Relaxed structures: Li2NbBiO6

Biaxial strain was applied to Li2NbBiO6 in the (0001) plane. Positive strain is tensile. Indices refer to the conventional cell of the ordered crystal (R-3). The atoms and the rest of the lattice relaxed, so that the only stress is the imposed one.

Li2NbBiO6 (R-3), +3% biaxial strain in the (0001) plane, relaxed in PBE (Quantum ESPRESSO):
{"group": "R-3", "cell": {"a": 5.425, "c": 14.062}, "sites": [["Bi", "3b", 0, 0, 0.5], ["Li", "6c", 0, 0, 0.2672], ["Nb", "3a", 0, 0, 0], ["O", "18f", 0.0097, 0.6354, 0.7447]]}

Li2NbBiO6 (R-3), +4.5% biaxial strain in the (0001) plane, relaxed in PBE (Quantum ESPRESSO):
{"group": "R-3", "cell": {"a": 5.504, "c": 13.745}, "sites": [["Bi", "3b", 0, 0, 0.5], ["Li", "6c", 0, 0, 0.2298], ["Nb", "3a", 0, 0, 0], ["O", "18f", 0.0199, 0.3806, 0.7493]]}

Li2NbBiO6 (R-3), +4.5% biaxial strain in the (0001) plane, other dimensions held, relaxed in PBE (Quantum ESPRESSO):
{"group": "R-3", "cell": {"a": 5.504, "c": 14.482}, "sites": [["Bi", "3b", 0, 0, 0.5], ["Li", "6c", 0, 0, 0.2788], ["Nb", "3a", 0, 0, 0], ["O", "18f", 0.0069, 0.3816, 0.7425]]}
